Relaxed structures: NaMoO3

Biaxial strain was applied to NaMoO3 in the (0001) plane. Positive strain is tensile. Indices refer to the conventional cell of the ordered crystal (R-3c). On the cubic axes of the simpler crystal in which Na and Mo aren't told apart, (0001) is of the type {111}. The atoms and the rest of the lattice relaxed, so that the only stress is the imposed one.

NaMoO3 (R-3c), unstable to distortion according to a learned potential, relaxed in PBEsol (Quantum ESPRESSO):
{"group": "R-3c", "cell": {"a": 5.443, "c": 13.352}, "sites": [["Mo", "6b", 0, 0, 0], ["Na", "6a", 0, 0, 0.25], ["O", "18e", 0, 0.4722, 0.25]]}

NaMoO3 (R-3c), -0.5% biaxial strain in the (0001) plane, relaxed in PBEsol (Quantum ESPRESSO):
{"group": "R-3c", "cell": {"a": 5.414, "c": 13.405}, "sites": [["Mo", "6b", 0, 0, 0], ["Na", "6a", 0, 0, 0.25], ["O", "18e", 0, 0.4657, 0.25]]}

NaMoO3 (R-3c), +0.5% biaxial strain in the (0001) plane, relaxed in PBEsol (Quantum ESPRESSO):
{"group": "R-3c", "cell": {"a": 5.468, "c": 13.31}, "sites": [["Mo", "6b", 0, 0, 0], ["Na", "6a", 0, 0, 0.25], ["O", "18e", 0, 0.479, 0.25]]}

NaMoO3 (R-3c), +1% biaxial strain in the (0001) plane, relaxed in PBEsol (Quantum ESPRESSO):
{"group": "R-3c", "cell": {"a": 5.496, "c": 13.262}, "sites": [["Mo", "6b", 0, 0, 0], ["Na", "6a", 0, 0, 0.25], ["O", "18e", 0, 0.4874, 0.25]]}

NaMoO3 (R-3c), +1% biaxial strain in the (0001) plane, other dimensions held, relaxed in PBEsol (Quantum ESPRESSO):
{"group": "R-3c", "cell": {"a": 5.496, "c": 13.349}, "sites": [["Mo", "6b", 0, 0, 0], ["Na", "6a", 0, 0, 0.25], ["O", "18e", 0, 0.4962, 0.25]]}
